Trigonal GaAl5Sb3As3 from first principles

This crystal was modelled from GaAl5P3As3 (P3m1; itself made from AlAs by substitution) by replacing P by Sb.

The geometry is from r2SCAN (VASP, 520 eV cutoff) under symmetry constraints. Single-point runs followed with the hybrid HSE06 (VASP). Values from PBEsol (VASP) and the machine-learned potential PET-OMat-S follow a separate relaxation.

Computing times, on virtual CPUs of a shared Intel Xeon server
Method | k-points | One run
r2SCAN (VASP) | 7×7×1 | 3.2 min on 1 CPU
PBEsol (VASP) | 7×7×1 | 2 min on 1 CPU
LAK (VASP) | 7×7×1 | 19 min on 1 CPU
HSE06 (VASP) | 4×4×1 | 5.8 min on 2 CPUs
PET-OMat-S | n/a | under 1 s on 1 CPU
One run is the wall time to compute the 12-atom cell from scratch, at fixed geometry with those k-points, plus any analysis of its bands, orbitals and charges, which differs between methods.

The crystal is trigonal (P3m1). Its primitive cell in extended XYZ format, in Å:
12
Lattice="-4.1952 0 0 2.0976 3.6331 0 0 0 -20.5645" pbc="T T T"
Al 0 0 -20.529
Al 0 2.422 -17.322
Al -2.098 1.211 -13.67
Al 0 2.422 -6.821
Al -2.098 1.211 -3.62
Sb -2.098 1.211 -16.333
Sb 0 0 -12.694
Sb 0 0 -2.63
Ga 0 0 -10.043
As 0 2.422 -19.786
As 0 2.422 -9.28
As -2.098 1.211 -6.082

Ga has 3 As at 2.54 and 1 Sb at 2.65 Å.

Band gap (eV): r2SCAN gives 0.29, HSE06 gives 0.72, PBEsol gives 0.00
Formation energy (eV/atom): r2SCAN gives −0.374, PBEsol gives −0.217, PET-OMat-S gives −0.258
Volume per atom (Å³): r2SCAN gives 26.12, PBEsol gives 26.04, PET-OMat-S gives 26.88
Bulk modulus (GPa): PET-OMat-S gives 55

The r2SCAN gap is so narrow that the bands may be crossed or inverted.

At 0 K, PET-OMat-S finds no imaginary vibration in a supercell of 48 atoms.